Crystal record: BaSr2Ru3O9 (P4/mmm)

The starting structure is that of SrRuO3 (Pm-3m), with 1/3 of the Sr replaced by Ba in one ordered arrangement.

Structure relaxed by PBEsol in the program VASP. Relaxed separately: the machine-learned potential MACE-MPA-0.

Computing times, on virtual CPUs of a shared server
Method | k-points | One run
PBEsol (VASP) | 9×9×3 | 4 min on 8 CPUs
MACE-MPA-0 | n/a | under 1 s on 1 CPU
One run is the wall time to compute the 15-atom cell from scratch, at fixed geometry with those k-points, plus any analysis of its bands, orbitals and charges, which differs between methods.

A machine-learned potential finds that this structure, once disturbed, distorts and gains at least 10 meV per atom. The density of states is a broadened average over interpolated bands, and can be 20% or more from the value at the Fermi level itself. PBEsol often misses the gap of magnetic compounds like this one. The spins were started parallel, and another order may lie lower.

The crystal is tetragonal, P4/mmm (No. 123), with a = 3.941 Å, c = 11.785 Å. Its sites are O 4i (0, 1/2, 0.3248), 1b (0, 0, 1/2), 2g (0, 0, 0.1644), 2f (0, 1/2, 0); Sr 2h (1/2, 1/2, 0.1653); Ru 2g (0, 0, 0.3306), 1a (0, 0, 0); Ba 1d (1/2, 1/2, 1/2).

At 0 K, MACE-MPA-0 finds it unstable, with imaginary vibration in a supercell of 60 atoms (down to 160i cm⁻¹).

Property | Method and value
Formation energy (eV/atom) | PBEsol gives −1.872, MACE-MPA-0 gives −1.881
Spin moment per atom (μB) | PBEsol gives 0.28
Volume per atom (Å³) | PBEsol gives 12.20, MACE-MPA-0 gives 12.88
Bulk modulus (GPa) | MACE-MPA-0 gives 167
Density of states within 0.4 eV of E_F (states/eV per atom) | PBEsol gives 0.63

It has no band gap in PBEsol, and the states at the Fermi level are mainly Ru d and O p.